Relaxed structures: YbPdCu4

In YbPdCu4, one Yb atom in 4 was replaced by Ca or Y. All runs used one cell of 24 atoms, in which the atoms and the lattice relaxed.

YbPdCu4 (F-43m), relaxed in SOGGA11 (VASP):
{"group": "F-43m", "cell": {"a": 7.187}, "sites": [["Cu", "16e", 0.1244, 0.1244, 0.6244], ["Pd", "4c", 0.25, 0.25, 0.25], ["Yb", "4a", 0, 0, 0]]}

YbPdCu4 (F-43m), relaxed in r2SCAN+SOC (our DFT code):
{"group": "F-43m", "cell": {"a": 6.984}, "sites": [["Cu", "16e", 0.1242, 0.1242, 0.6242], ["Pd", "4c", 0.25, 0.25, 0.25], ["Yb", "4a", 0, 0, 0]]}

YbPdCu4 (F-43m), relaxed in HISS (our DFT code):
{"group": "F-43m", "cell": {"a": 7.121}, "sites": [["Cu", "16e", 0.1242, 0.1242, 0.6242], ["Pd", "4c", 0.25, 0.25, 0.25], ["Yb", "4a", 0, 0, 0]]}

Ca substituting for Yb in YbPdCu4 (F-43m), 1 in 4, relaxed in r2SCAN (our DFT code) (doubtful):
{"group": "P-43m", "cell": {"a": 6.997}, "sites": [["Ca", "1a", 0, 0, 0], ["Cu", "4e", 0.3757, 0.3757, 0.6243], ["Cu", "12i", 0.1247, 0.1247, 0.6231], ["Pd", "4e", 0.2525, 0.2525, 0.2525], ["Yb", "3c", 0, 0.5, 0.5]]}

Ca substituting for Yb in YbPdCu4 (F-43m), 1 in 4, relaxed in PBEsol (our DFT code):
{"group": "P-43m", "cell": {"a": 6.951}, "sites": [["Ca", "1a", 0, 0, 0], ["Cu", "4e", 0.3757, 0.3757, 0.6243], ["Cu", "12i", 0.1248, 0.1248, 0.6232], ["Pd", "4e", 0.2524, 0.2524, 0.2524], ["Yb", "3c", 0, 0.5, 0.5]]}

Ca substituting for Yb in YbPdCu4 (F-43m), 1 in 4, relaxed in SOGGA11 (VASP):
{"group": "P-43m", "cell": {"a": 7.2}, "sites": [["Ca", "1a", 0, 0, 0], ["Cu", "4e", 0.3756, 0.3756, 0.6244], ["Cu", "12i", 0.1251, 0.1251, 0.6228], ["Pd", "4e", 0.2545, 0.2545, 0.2545], ["Yb", "3c", 0, 0.5, 0.5]]}

Ca substituting for Yb in YbPdCu4 (F-43m), 1 in 4, relaxed in r2SCAN+SOC (our DFT code):
{"group": "P-43m", "cell": {"a": 6.993}, "sites": [["Ca", "1a", 0, 0, 0], ["Cu", "4e", 0.3757, 0.3757, 0.6243], ["Cu", "12i", 0.1248, 0.1248, 0.6229], ["Pd", "4e", 0.2529, 0.2529, 0.2529], ["Yb", "3c", 0, 0.5, 0.5]]}

Ca substituting for Yb in YbPdCu4 (F-43m), 1 in 4, relaxed in HSE06 (our DFT code):
{"group": "P-43m", "cell": {"a": 7.119}, "sites": [["Ca", "1a", 0, 0, 0], ["Cu", "4e", 0.3758, 0.3758, 0.6242], ["Cu", "12i", 0.1243, 0.1243, 0.624], ["Pd", "4e", 0.2508, 0.2508, 0.2508], ["Yb", "3c", 0, 0.5, 0.5]]}

Ca substituting for Yb in YbPdCu4 (F-43m), 1 in 4, relaxed in HISS (our DFT code):
{"group": "P-43m", "cell": {"a": 7.12}, "sites": [["Ca", "1a", 0, 0, 0], ["Cu", "4e", 0.3758, 0.3758, 0.6242], ["Cu", "12i", 0.1242, 0.1242, 0.6241], ["Pd", "4e", 0.2506, 0.2506, 0.2506], ["Yb", "3c", 0, 0.5, 0.5]]}

Y substituting for Yb in YbPdCu4 (F-43m), 1 in 4, relaxed in r2SCAN (our DFT code) (doubtful):
{"group": "P-43m", "cell": {"a": 6.997}, "sites": [["Cu", "4e", 0.376, 0.376, 0.624], ["Cu", "12i", 0.1248, 0.1248, 0.623], ["Pd", "4e", 0.2491, 0.2491, 0.2491], ["Y", "1a", 0, 0, 0], ["Yb", "3c", 0, 0.5, 0.5]]}

Y substituting for Yb in YbPdCu4 (F-43m), 1 in 4, relaxed in PBEsol (our DFT code):
{"group": "P-43m", "cell": {"a": 6.951}, "sites": [["Cu", "4e", 0.376, 0.376, 0.624], ["Cu", "12i", 0.1248, 0.1248, 0.6231], ["Pd", "4e", 0.2491, 0.2491, 0.2491], ["Y", "1a", 0, 0, 0], ["Yb", "3c", 0, 0.5, 0.5]]}

Y substituting for Yb in YbPdCu4 (F-43m), 1 in 4, relaxed in SOGGA11 (VASP):
{"group": "P-43m", "cell": {"a": 7.192}, "sites": [["Cu", "4e", 0.3759, 0.3759, 0.6241], ["Cu", "12i", 0.1248, 0.1248, 0.6234], ["Pd", "4e", 0.2471, 0.2471, 0.2471], ["Y", "1a", 0, 0, 0], ["Yb", "3c", 0, 0.5, 0.5]]}

Y substituting for Yb in YbPdCu4 (F-43m), 1 in 4, relaxed in r2SCAN+SOC (our DFT code):
{"group": "P-43m", "cell": {"a": 6.992}, "sites": [["Cu", "4e", 0.376, 0.376, 0.624], ["Cu", "12i", 0.1248, 0.1248, 0.6229], ["Pd", "4e", 0.2497, 0.2497, 0.2497], ["Y", "1a", 0, 0, 0], ["Yb", "3c", 0, 0.5, 0.5]]}

Y substituting for Yb in YbPdCu4 (F-43m), 1 in 4, relaxed in HSE06 (our DFT code):
{"group": "P-43m", "cell": {"a": 7.115}, "sites": [["Cu", "4e", 0.3761, 0.3761, 0.6239], ["Cu", "12i", 0.1241, 0.1241, 0.6243], ["Pd", "4e", 0.2449, 0.2449, 0.2449], ["Y", "1a", 0, 0, 0], ["Yb", "3c", 0, 0.5, 0.5]]}

Y substituting for Yb in YbPdCu4 (F-43m), 1 in 4, relaxed in HISS (our DFT code):
{"group": "P-43m", "cell": {"a": 7.116}, "sites": [["Cu", "4e", 0.3761, 0.3761, 0.6239], ["Cu", "12i", 0.1241, 0.1241, 0.6243], ["Pd", "4e", 0.2448, 0.2448, 0.2448], ["Y", "1a", 0, 0, 0], ["Yb", "3c", 0, 0.5, 0.5]]}
